Crystal record: GeBiGaS4 (R3m)

This crystal was built from GeBiSbTe4 (R3m; itself made from GeSb2Te4 by substitution) by replacing Te by S, then replacing Sb by Ga.

Method
rev-vdW-DF2: plane-wave DFT (VASP), gave the structure

Computing times, on virtual CPUs of a shared server
Method | k-points | One run
rev-vdW-DF2 (VASP) | 11×11×11 | 4.2 min on 8 CPUs
One run is the wall time to compute the 7-atom cell from scratch, at fixed geometry with those k-points, plus any analysis of its bands, orbitals and charges, which differs between methods.

Spin-orbit coupling is left out of the properties listed below, though the crystal holds Bi. The formation energy's elemental references include the S8 molecule.

Structure
The crystal is trigonal, R3m (No. 160, hexagonal axes), with a = 3.769 Å, c = 37.283 Å. Its sites are Ge 3a (0, 0, 0.4278); Ga 3a (0, 0, 0.0044); S 3a (0, 0, 0.1274), 3a (0, 0, 0.8664), 3a (0, 0, 0.2969), 3a (0, 0, 0.7018); Bi 3a (0, 0, 0.5752). Ga has 6 S at 2.46 to 2.66 Å; Ge has 3 S at 2.50 Å; Bi has 6 S at 2.68 to 2.99 Å.

Properties
Band gap (eV): rev-vdW-DF2 gives 0.03
Formation energy (eV/atom): rev-vdW-DF2 gives −0.449
Volume per atom (Å³): rev-vdW-DF2 gives 21.84

Local-orbital LDA in the program CP2K disagrees on the volume per atom, giving 20.14 Å³.